Relaxed structures: Hf2Se3Te

In Hf2Se3Te, one Se atom in 12 (site 3 of 3) was replaced by P, S or As. All runs used one cell of 24 atoms, in which the atoms and the lattice relaxed.

P substituting for Se (site 3 of 3) in Hf2Se3Te (P3m1), 1 in 12, relaxed in PBE+D3(BJ) (VASP):
{"group": "P3m1", "cell": {"a": 7.474, "c": 12.294}, "sites": [["Hf", "1b", "1/3", "2/3", 0.5052], ["Hf", "1b", "1/3", "2/3", 0.984], ["Hf", "3d", 0.3241, 0.1621, 0.508], ["Hf", "3d", 0.3331, 0.1666, 0.9849], ["P", "1a", 0, 0, 0.6239], ["Se", "1c", "2/3", "1/3", 0.3797], ["Se", "1c", "2/3", "1/3", 0.8613], ["Se", "3d", 0.0014, 0.5007, 0.6329], ["Se", "3d", 0.1659, 0.3318, 0.8602], ["Se", "3d", 0.168, 0.3359, 0.3759], ["Te", "1a", 0, 0, 0.1403], ["Te", "3d", 0.0003, 0.5001, 0.14]]}

S substituting for Se (site 3 of 3) in Hf2Se3Te (P3m1), 1 in 12, relaxed in PBE+D3(BJ) (VASP):
{"group": "P3m1", "cell": {"a": 7.467, "c": 12.473}, "sites": [["Hf", "1b", "1/3", "2/3", 0.5055], ["Hf", "1b", "1/3", "2/3", 0.9849], ["Hf", "3d", 0.3303, 0.1652, 0.5068], ["Hf", "3d", 0.3332, 0.1666, 0.9853], ["S", "1a", 0, 0, 0.6176], ["Se", "1c", "2/3", "1/3", 0.3805], ["Se", "1c", "2/3", "1/3", 0.8628], ["Se", "3d", 0.1664, 0.3328, 0.8623], ["Se", "3d", 0.167, 0.3341, 0.3788], ["Se", "3d", 0.5001, 0.0001, 0.6324], ["Te", "1a", 0, 0, 0.1382], ["Te", "3d", 0.0002, 0.5001, 0.1379]]}

As substituting for Se (site 3 of 3) in Hf2Se3Te (P3m1), 1 in 12, relaxed in PBE+D3(BJ) (VASP):
{"group": "P3m1", "cell": {"a": 7.48, "c": 12.334}, "sites": [["As", "1a", 0, 0, 0.6338], ["Hf", "1b", "1/3", "2/3", 0.5047], ["Hf", "1b", "1/3", "2/3", 0.9839], ["Hf", "3d", 0.3279, 0.164, 0.5061], ["Hf", "3d", 0.3333, 0.1666, 0.9852], ["Se", "1c", "2/3", "1/3", 0.3784], ["Se", "1c", "2/3", "1/3", 0.8618], ["Se", "3d", 0.0014, 0.5007, 0.6318], ["Se", "3d", 0.1658, 0.3315, 0.8608], ["Se", "3d", 0.1676, 0.3352, 0.3759], ["Te", "1a", 0, 0, 0.1397], ["Te", "3d", 0.0007, 0.5003, 0.1394]]}
